Relaxed structures: Nb2Se3Te

Biaxial strain was applied to a sheet of Nb2Se3Te in its plane. Positive strain is tensile. Only the atoms relaxed in the strained cells.

A sheet of Nb2Se3Te, relaxed in PBE (GPAW):
6
Lattice="3.5134 0 0 0 6.1182 0 0 0 16.5935" pbc="T T F"
Te 2.635 0.617 6.518
Se 0.878 3.665 6.722
Nb 2.635 2.723 8.409
Nb 0.878 5.63 8.433
Se 2.635 0.623 9.993
Se 0.878 3.647 10.107

A sheet of Nb2Se3Te, +1% biaxial strain in its plane, relaxed in PBE (GPAW):
6
Lattice="3.5481 0 0 0 6.1795 0 0 0 16.5935" pbc="T T F"
Te 2.661 0.622 6.535
Se 0.887 3.702 6.729
Nb 2.661 2.759 8.409
Nb 0.887 5.679 8.436
Se 2.661 0.634 9.975
Se 0.887 3.679 10.099

A sheet of Nb2Se3Te, +2% biaxial strain in its plane, relaxed in PBE (GPAW):
6
Lattice="3.5832 0 0 0 6.2407 0 0 0 16.5935" pbc="T T F"
Te 2.687 0.627 6.551
Se 0.896 3.74 6.737
Nb 2.687 2.792 8.408
Nb 0.896 5.729 8.439
Se 2.687 0.643 9.958
Se 0.896 3.712 10.09

A sheet of Nb2Se3Te, +3% biaxial strain in its plane, relaxed in PBE (GPAW):
6
Lattice="3.6183 0 0 0 6.3018 0 0 0 16.5935" pbc="T T F"
Te 2.714 0.632 6.564
Se 0.905 3.779 6.746
Nb 2.714 2.821 8.406
Nb 0.905 5.784 8.444
Se 2.714 0.652 9.943
Se 0.905 3.745 10.079
